Relaxed structures: YScIn2N4

In YScIn2N4, every Y atom was replaced by Al, Ga or Lu. Each began in the structure of YScIn2N4, and the atoms and the lattice relaxed within its symmetry.

YScIn2N4 (Cmmm), relaxed in TM (VASP):
{"group": "Cmmm", "cell": {"a": 6.626, "b": 9.398, "c": 3.311}, "sites": [["In", "4e", 0.25, 0.25, 0], ["N", "4g", 0.2393, 0, 0], ["N", "4j", 0, 0.2435, 0.5], ["Sc", "2d", 0, 0, 0.5], ["Y", "2c", 0, 0.5, 0.5]]}

AlScIn2N4 (Cmmm), relaxed in TM (VASP):
{"group": "Cmmm", "cell": {"a": 6.346, "b": 8.973, "c": 3.19}, "sites": [["Al", "2c", 0, 0.5, 0.5], ["In", "4e", 0.25, 0.25, 0], ["N", "4g", 0.2403, 0.5, 0], ["N", "4j", 0, 0.266, 0.5], ["Sc", "2d", 0, 0, 0.5]]}

GaScIn2N4 (Cmmm), unstable to distortion according to a learned potential, relaxed in TM (VASP):
{"group": "Cmmm", "cell": {"a": 6.403, "b": 9.0, "c": 3.232}, "sites": [["Ga", "2c", 0, 0.5, 0.5], ["In", "4e", 0.25, 0.25, 0], ["N", "4g", 0.2488, 0.5, 0], ["N", "4j", 0, 0.2612, 0.5], ["Sc", "2d", 0, 0, 0.5]]}

LuScIn2N4 (Cmmm), relaxed in PBEsol (our DFT code):
{"group": "Cmmm", "cell": {"a": 6.526, "b": 9.308, "c": 3.264}, "sites": [["In", "4e", 0.25, 0.25, 0], ["Lu", "2c", 0, 0.5, 0.5], ["N", "4g", 0.2432, 0, 0], ["N", "4j", 0, 0.2458, 0.5], ["Sc", "2d", 0, 0, 0.5]]}

LuScIn2N4 (Cmmm), relaxed in r2SCAN (our DFT code):
{"group": "Cmmm", "cell": {"a": 6.556, "b": 9.335, "c": 3.278}, "sites": [["In", "4e", 0.25, 0.25, 0], ["Lu", "2c", 0, 0.5, 0.5], ["N", "4g", 0.2435, 0, 0], ["N", "4j", 0, 0.246, 0.5], ["Sc", "2d", 0, 0, 0.5]]}

LuScIn2N4 (Cmmm), relaxed in TM (VASP):
{"group": "Cmmm", "cell": {"a": 6.574, "b": 9.348, "c": 3.282}, "sites": [["In", "4e", 0.25, 0.25, 0], ["Lu", "2c", 0, 0.5, 0.5], ["N", "4g", 0.2433, 0, 0], ["N", "4j", 0, 0.2458, 0.5], ["Sc", "2d", 0, 0, 0.5]]}
